Relaxed structures: Na2MnSiSe4

Biaxial strain was applied to Na2MnSiSe4 in the (100) plane. Positive strain is tensile. The atoms and the rest of the lattice relaxed, so that the only stress is the imposed one.

Na2MnSiSe4 (P-4), -0.5% biaxial strain in the (100) plane, spin-polarized, relaxed in PBEsol (GPAW):
{"group": "P2", "cell": {"a": 6.733, "b": 8.834, "c": 6.796, "beta": 90.09}, "sites": [["Mn", "1a", 0, 0.4982, 0], ["Mn", "1d", 0.5, 0.9982, 0.5], ["Na", "1a", 0, 0.001, 0], ["Na", "1b", 0, 0.75, 0.5], ["Na", "1c", 0.5, 0.2501, 0], ["Na", "1d", 0.5, 0.501, 0.5], ["Se", "2e", 0.1843, 0.384, 0.723], ["Se", "2e", 0.2238, 0.1164, 0.3166], ["Se", "2e", 0.2762, 0.6163, 0.1834], ["Se", "2e", 0.3157, 0.884, 0.777], ["Si", "1b", 0, 0.25, 0.5], ["Si", "1c", 0.5, 0.75, 0]]}

Na2MnSiSe4 (P-4), +0.5% biaxial strain in the (100) plane, spin-polarized, relaxed in PBEsol (GPAW):
{"group": "P2", "cell": {"a": 6.736, "b": 8.923, "c": 6.8, "beta": 90.05}, "sites": [["Mn", "1a", 0, 0.5017, 0], ["Mn", "1d", 0.5, 0.0017, 0.5], ["Na", "1a", 0, 0.9989, 0], ["Na", "1b", 0, 0.2498, 0.5], ["Na", "1c", 0.5, 0.7496, 0], ["Na", "1d", 0.5, 0.4988, 0.5], ["Se", "2e", 0.1835, 0.6167, 0.7231], ["Se", "2e", 0.224, 0.8832, 0.3172], ["Se", "2e", 0.276, 0.3832, 0.1827], ["Se", "2e", 0.3165, 0.1167, 0.7768], ["Si", "1b", 0, 0.75, 0.5], ["Si", "1c", 0.5, 0.25, 0]]}

Na2MnSiSe4 (P-4), +1% biaxial strain in the (100) plane, spin-polarized, relaxed in PBEsol (GPAW):
{"group": "P2", "cell": {"a": 6.705, "b": 8.967, "c": 6.834, "beta": 90.0}, "sites": [["Mn", "1a", 0, 0.5035, 0], ["Mn", "1d", 0.5, 0.0034, 0.5], ["Na", "1a", 0, 0.9971, 0], ["Na", "1b", 0, 0.2485, 0.5], ["Na", "1c", 0.5, 0.7483, 0], ["Na", "1d", 0.5, 0.4969, 0.5], ["Se", "2e", 0.1835, 0.6173, 0.7227], ["Se", "2e", 0.2247, 0.8831, 0.318], ["Se", "2e", 0.2753, 0.3831, 0.182], ["Se", "2e", 0.3165, 0.1174, 0.7772], ["Si", "1b", 0, 0.7503, 0.5], ["Si", "1c", 0.5, 0.2503, 0]]}

Na2MnSiSe4 (P-4), +1% biaxial strain in the (100) plane, spin-polarized, relaxed in r2SCAN (VASP):
{"group": "P2", "cell": {"a": 6.612, "b": 9.616, "c": 6.736, "beta": 90.15}, "sites": [["Mn", "1a", 0, 0.4979, 0], ["Mn", "1d", 0.5, 0.9979, 0.5], ["Na", "1a", 0, 0.0035, 0], ["Na", "1b", 0, 0.7501, 0.5], ["Na", "1c", 0.5, 0.2503, 0], ["Na", "1d", 0.5, 0.5032, 0.5], ["Se", "2e", 0.1867, 0.3754, 0.2785], ["Se", "2e", 0.2235, 0.1237, 0.6852], ["Se", "2e", 0.2765, 0.6239, 0.8147], ["Se", "2e", 0.3132, 0.8756, 0.2214], ["Si", "1b", 0, 0.2498, 0.5], ["Si", "1c", 0.5, 0.75, 0]]}

Na2MnSiSe4 (P-4), +1% biaxial strain in the (100) plane, other dimensions held, spin-polarized, relaxed in PBEsol (GPAW):
{"group": "P2", "cell": {"a": 6.766, "b": 8.967, "c": 6.834, "beta": 90.0}, "sites": [["Mn", "1a", 0, 0.4981, 0], ["Mn", "1d", 0.5, 0.9982, 0.5], ["Na", "1a", 0, 0.0016, 0], ["Na", "1b", 0, 0.7512, 0.5], ["Na", "1c", 0.5, 0.2514, 0], ["Na", "1d", 0.5, 0.5017, 0.5], ["Se", "2e", 0.1818, 0.3832, 0.2774], ["Se", "2e", 0.2236, 0.1164, 0.6811], ["Se", "2e", 0.2764, 0.6164, 0.8189], ["Se", "2e", 0.3182, 0.8832, 0.2226], ["Si", "1b", 0, 0.2497, 0.5], ["Si", "1c", 0.5, 0.7497, 0]]}
